Relaxed structures: Zr5Fe4Co

Films of Zr5Fe4Co with (110) faces were cut to different thicknesses. Each has the bulk's composition, and bare surfaces. The in-plane lattice was held at the bulk's, and all atoms relaxed.

The (110) surface of Zr5Fe4Co (P4/mmm), 4.4 Å film, spin-polarized, relaxed in r2SCAN:
20
Lattice="16.0661 0 0 0 4.5311 0 0 0 15.2094" pbc="T T F"
Zr 0 2.266 6.318
Zr 3.256 2.266 6.325
Zr 12.81 2.266 6.325
Zr 6.505 2.266 6.379
Zr 9.561 2.266 6.379
Co 8.033 0 6.837
Fe 1.609 0 6.922
Fe 4.835 0 6.91
Fe 11.232 0 6.91
Fe 14.457 0 6.922
Fe 1.609 2.266 8.287
Fe 4.835 2.266 8.3
Fe 11.232 2.266 8.3
Fe 14.457 2.266 8.287
Co 8.033 2.266 8.373
Zr 6.505 0 8.831
Zr 9.561 0 8.831
Zr 0 0 8.891
Zr 3.256 0 8.885
Zr 12.81 0 8.885

The (110) surface of Zr5Fe4Co (P4/mmm), 4.4 Å film, spin-polarized, relaxed in PBEsol:
20
Lattice="15.6488 0 0 0 4.4262 0 0 0 15.2094" pbc="T T F"
Zr 0 2.213 6.369
Zr 3.191 2.213 6.397
Zr 6.286 2.213 6.434
Zr 9.362 2.213 6.434
Zr 12.458 2.213 6.397
Co 7.824 0 6.827
Fe 1.562 0 6.933
Fe 4.699 0 6.856
Fe 10.95 0 6.856
Fe 14.087 0 6.933
Fe 1.562 2.213 8.277
Fe 14.087 2.213 8.277
Fe 4.699 2.213 8.354
Co 7.824 2.213 8.382
Fe 10.95 2.213 8.354
Zr 0 0 8.841
Zr 3.191 0 8.813
Zr 6.286 0 8.776
Zr 9.362 0 8.776
Zr 12.458 0 8.813

The (110) surface of Zr5Fe4Co (P4/mmm), 6.6 Å film, spin-polarized, relaxed in r2SCAN:
30
Lattice="16.0661 0 0 0 4.5311 0 0 0 17.4187" pbc="T T F"
Zr 0 2.266 6.361
Zr 3.24 2.266 6.37
Zr 6.446 2.266 6.401
Zr 9.62 2.266 6.401
Zr 12.827 2.266 6.37
Fe 4.814 0 6.525
Fe 11.252 0 6.525
Fe 1.615 0 6.566
Fe 14.452 0 6.566
Co 8.033 0 6.677
Zr 0 0 8.709
Zr 3.248 0 8.709
Zr 6.445 0 8.709
Zr 9.621 0 8.709
Zr 12.818 0 8.709
Fe 1.611 2.266 8.709
Fe 4.849 2.266 8.709
Co 8.033 2.266 8.709
Fe 11.217 2.266 8.709
Fe 14.456 2.266 8.709
Co 8.033 0 10.741
Fe 1.615 0 10.853
Fe 4.814 0 10.893
Fe 11.252 0 10.893
Fe 14.452 0 10.853
Zr 3.24 2.266 11.049
Zr 6.446 2.266 11.018
Zr 9.62 2.266 11.018
Zr 12.827 2.266 11.049
Zr 0 2.266 11.057

The (110) surface of Zr5Fe4Co (P4/mmm), 6.6 Å film, spin-polarized, relaxed in PBEsol:
30
Lattice="15.6488 0 0 0 4.4262 0 0 0 17.4187" pbc="T T F"
Zr 0 2.213 6.441
Zr 3.141 2.213 6.449
Zr 6.242 2.213 6.44
Zr 9.407 2.213 6.44
Zr 12.508 2.213 6.449
Fe 1.545 0 6.666
Fe 4.678 0 6.694
Co 7.824 0 6.718
Fe 10.97 0 6.694
Fe 14.104 0 6.666
Zr 0 0 8.709
Zr 3.153 0 8.709
Zr 6.267 0 8.709
Zr 9.382 0 8.709
Zr 12.496 0 8.709
Fe 1.577 2.213 8.709
Fe 4.744 2.213 8.709
Co 7.824 2.213 8.709
Fe 10.905 2.213 8.709
Fe 14.072 2.213 8.709
Fe 4.678 0 10.725
Co 7.824 0 10.7
Fe 10.97 0 10.725
Fe 1.545 0 10.752
Fe 14.104 0 10.752
Zr 0 2.213 10.978
Zr 3.141 2.213 10.969
Zr 6.242 2.213 10.979
Zr 9.407 2.213 10.979
Zr 12.508 2.213 10.969

The (110) surface of Zr5Fe4Co (P4/mmm), 8.8 Å film, spin-polarized, relaxed in r2SCAN:
40
Lattice="16.0661 0 0 0 4.5311 0 0 0 19.6281" pbc="T T F"
Zr 0 2.266 6.355
Zr 3.226 2.266 6.363
Zr 6.436 2.266 6.382
Zr 9.63 2.266 6.382
Zr 12.84 2.266 6.363
Fe 4.802 0 6.517
Fe 11.264 0 6.517
Fe 1.606 0 6.562
Fe 14.46 0 6.562
Co 8.033 0 6.676
Fe 1.619 2.266 8.589
Fe 4.859 2.266 8.584
Co 8.033 2.266 8.608
Fe 11.207 2.266 8.584
Fe 14.447 2.266 8.589
Zr 0 0 8.69
Zr 3.25 0 8.692
Zr 6.436 0 8.696
Zr 9.63 0 8.696
Zr 12.816 0 8.692
Zr 0 2.266 10.938
Zr 3.25 2.266 10.936
Zr 6.436 2.266 10.932
Zr 9.63 2.266 10.932
Zr 12.816 2.266 10.936
Fe 1.619 0 11.039
Fe 4.859 0 11.044
Co 8.033 0 11.02
Fe 11.207 0 11.044
Fe 14.447 0 11.039
Co 8.033 2.266 12.952
Fe 1.606 2.266 13.066
Fe 4.802 2.266 13.111
Fe 11.264 2.266 13.111
Fe 14.46 2.266 13.066
Zr 6.436 0 13.246
Zr 9.63 0 13.246
Zr 0 0 13.273
Zr 3.226 0 13.265
Zr 12.84 0 13.265

The (110) surface of Zr5Fe4Co (P4/mmm), 8.8 Å film, spin-polarized, relaxed in PBEsol:
40
Lattice="15.6488 0 0 0 4.4262 0 0 0 19.6281" pbc="T T F"
Zr 6.233 2.213 6.439
Zr 9.416 2.213 6.439
Zr 0 2.213 6.466
Zr 3.135 2.213 6.462
Zr 12.513 2.213 6.462
Fe 1.538 0 6.7
Fe 4.698 0 6.739
Co 7.824 0 6.731
Fe 10.951 0 6.739
Fe 14.111 0 6.7
Fe 4.73 2.213 8.645
Co 7.824 2.213 8.603
Fe 10.919 2.213 8.645
Zr 0 0 8.715
Zr 3.141 0 8.708
Zr 6.257 0 8.701
Zr 9.392 0 8.701
Zr 12.508 0 8.708
Fe 1.574 2.213 8.653
Fe 14.074 2.213 8.653
Zr 0 2.213 10.913
Zr 3.141 2.213 10.92
Zr 6.257 2.213 10.927
Zr 9.392 2.213 10.927
Zr 12.508 2.213 10.92
Fe 1.574 0 10.975
Fe 4.73 0 10.983
Co 7.824 0 11.025
Fe 10.919 0 10.983
Fe 14.074 0 10.975
Fe 1.538 2.213 12.928
Fe 4.698 2.213 12.889
Co 7.824 2.213 12.897
Fe 10.951 2.213 12.889
Fe 14.111 2.213 12.928
Zr 0 0 13.163
Zr 3.135 0 13.166
Zr 6.233 0 13.189
Zr 9.416 0 13.189
Zr 12.513 0 13.166
